Relaxed structures: SrPdIn

One point defect at a time was put into SrPdIn: Sr vacancy; Pd vacancy. The perfect cell has 36 atoms. Its lattice was held, and the atoms relaxed.

SrPdIn (P-6m2), relaxed in PBEsol:
{"group": "P-6m2", "cell": {"a": 4.615, "c": 4.293}, "sites": [["In", "1f", "2/3", "1/3", 0.5], ["Pd", "1d", "1/3", "2/3", 0.5], ["Sr", "1a", 0, 0, 0]]}

A neutral Sr vacancy in SrPdIn (P-6m2), 36-atom cell, relaxed in r2SCAN:
{"group": "R32", "cell": {"a": 16.066, "c": 13.263}, "sites": [["In", "9e", 0, 0.3292, 0.5], ["In", "9e", 0, 0.8338, 0.5], ["In", "18f", 0.0036, 0.8433, 0.1239], ["Pd", "9e", 0, 0.1634, 0.5], ["Pd", "9e", 0, 0.6635, 0.5], ["Pd", "18f", 0.0027, 0.1762, 0.8903], ["Sr", "6c", 0, 0, 0.3208], ["Sr", "9d", 0, 0.5096, 0], ["Sr", "18f", 0.0254, 0.5126, 0.3441]]}

A neutral Sr vacancy in SrPdIn (P-6m2), 36-atom cell, relaxed in PBEsol:
{"group": "R32", "cell": {"a": 15.987, "c": 12.88}, "sites": [["In", "9e", 0, 0.3293, 0.5], ["In", "9e", 0, 0.8337, 0.5], ["In", "18f", 0.0041, 0.8434, 0.1253], ["Pd", "9e", 0, 0.1632, 0.5], ["Pd", "9e", 0, 0.6636, 0.5], ["Pd", "18f", 0.0034, 0.1762, 0.8904], ["Sr", "6c", 0, 0, 0.322], ["Sr", "9d", 0, 0.5091, 0], ["Sr", "18f", 0.0252, 0.5128, 0.3441]]}

A neutral Pd vacancy in SrPdIn (P-6m2), 36-atom cell, relaxed in r2SCAN:
{"group": "R32", "cell": {"a": 16.066, "c": 13.263}, "sites": [["In", "9e", 0, 0.1634, 0.5], ["In", "9e", 0, 0.668, 0.5], ["In", "18f", 0.0003, 0.1667, 0.1696], ["Pd", "6c", 0, 0, 0.1641], ["Pd", "9e", 0, 0.5008, 0.5], ["Pd", "18f", 0.0017, 0.5002, 0.1671], ["Sr", "9d", 0, 0.333, 0], ["Sr", "9d", 0, 0.8337, 0], ["Sr", "18f", 0.0002, 0.8307, 0.3312]]}

A neutral Pd vacancy in SrPdIn (P-6m2), 36-atom cell, relaxed in PBEsol:
{"group": "R32", "cell": {"a": 15.987, "c": 12.88}, "sites": [["In", "9d", 0, 0.1601, 0], ["In", "9d", 0, 0.6691, 0], ["In", "18f", 0.0005, 0.1672, 0.667], ["Pd", "6c", 0, 0, 0.3386], ["Pd", "9d", 0, 0.5015, 0], ["Pd", "18f", 0.003, 0.5001, 0.6672], ["Sr", "9e", 0, 0.335, 0.5], ["Sr", "9e", 0, 0.8325, 0.5], ["Sr", "18f", 0.0001, 0.8308, 0.8295]]}
